Relaxed structures: BeZnO2

In BeZnO2, one Zn atom in 8 was replaced by Al or Bi. All runs used one cell of 32 atoms, in which the atoms and the lattice relaxed.

Al substituting for Zn in BeZnO2 (I-42d), 1 in 8, relaxed in PBEsol (VASP):
{"group": "I-4", "cell": {"a": 6.018, "c": 16.016}, "sites": [["Al", "2d", 0, 0.5, 0.75], ["Be", "4e", 0, 0, 0.253], ["Be", "4f", 0, 0.5, 0.001], ["Be", "8g", 0.2463, 0.2483, 0.6248], ["O", "8g", 0.0291, 0.7618, 0.8068], ["O", "8g", 0.0327, 0.284, 0.5621], ["O", "8g", 0.0331, 0.783, 0.3124], ["O", "8g", 0.0347, 0.2802, 0.0644], ["Zn", "2a", 0, 0, 0], ["Zn", "2b", 0, 0, 0.5], ["Zn", "2c", 0, 0.5, 0.25], ["Zn", "8g", 0.2464, 0.2504, 0.377]]}

Bi substituting for Zn in BeZnO2 (I-42d), 1 in 8, relaxed in PBEsol (VASP):
{"group": "I-4", "cell": {"a": 6.171, "c": 15.897}, "sites": [["Be", "4e", 0, 0, 0.2477], ["Be", "4f", 0, 0.5, 0.504], ["Be", "8g", 0.2436, 0.7447, 0.3791], ["Bi", "2d", 0, 0.5, 0.75], ["O", "8g", 0.0311, 0.2798, 0.5644], ["O", "8g", 0.0331, 0.8058, 0.8224], ["O", "8g", 0.0335, 0.2872, 0.0581], ["O", "8g", 0.0351, 0.7826, 0.3114], ["Zn", "2a", 0, 0, 0], ["Zn", "2b", 0, 0, 0.5], ["Zn", "2c", 0, 0.5, 0.25], ["Zn", "8g", 0.2383, 0.2573, 0.3801]]}
